Relaxed structures: Y10Ge3Si3

A uniaxial stress strained Y10Ge3Si3 along [0001]. Positive strain is tensile. The atoms and the rest of the lattice relaxed, so that the only stress is the imposed one.

Y10Ge3Si3 (P-62m), relaxed in PBE (Quantum ESPRESSO):
{"group": "P-62m", "cell": {"a": 8.48, "c": 6.405}, "sites": [["Ge", "3f", 0, 0.3942, 0], ["Si", "3g", 0, 0.606, 0.5], ["Y", "3f", 0, 0.7568, 0], ["Y", "3g", 0, 0.243, 0.5], ["Y", "4h", "1/3", "2/3", 0.2523]]}

Y10Ge3Si3 (P-62m), -0.75% uniaxial strain along [0001], relaxed in PBE (Quantum ESPRESSO):
{"group": "P-62m", "cell": {"a": 8.49, "c": 6.357}, "sites": [["Ge", "3f", 0, 0.3938, 0], ["Si", "3g", 0, 0.6065, 0.5], ["Y", "3f", 0, 0.7567, 0], ["Y", "3g", 0, 0.2431, 0.5], ["Y", "4h", "1/3", "2/3", 0.2522]]}

Y10Ge3Si3 (P-62m), -1.5% uniaxial strain along [0001], relaxed in PBE (Quantum ESPRESSO):
{"group": "P-62m", "cell": {"a": 8.5, "c": 6.309}, "sites": [["Ge", "3f", 0, 0.3933, 0], ["Si", "3g", 0, 0.6069, 0.5], ["Y", "3f", 0, 0.7566, 0], ["Y", "3g", 0, 0.2432, 0.5], ["Y", "4h", "1/3", "2/3", 0.2522]]}

Y10Ge3Si3 (P-62m), -2.25% uniaxial strain along [0001], relaxed in PBE (Quantum ESPRESSO):
{"group": "P-62m", "cell": {"a": 8.511, "c": 6.261}, "sites": [["Ge", "3f", 0, 0.3929, 0], ["Si", "3g", 0, 0.6074, 0.5], ["Y", "3f", 0, 0.7565, 0], ["Y", "3g", 0, 0.2433, 0.5], ["Y", "4h", "1/3", "2/3", 0.2521]]}

Y10Ge3Si3 (P-62m), -2.25% uniaxial strain along [0001], other dimensions held, relaxed in PBE (Quantum ESPRESSO):
{"group": "P-62m", "cell": {"a": 8.48, "c": 6.261}, "sites": [["Ge", "3f", 0, 0.3933, 0], ["Si", "3g", 0, 0.607, 0.5], ["Y", "3f", 0, 0.7567, 0], ["Y", "3g", 0, 0.243, 0.5], ["Y", "4h", "1/3", "2/3", 0.2521]]}
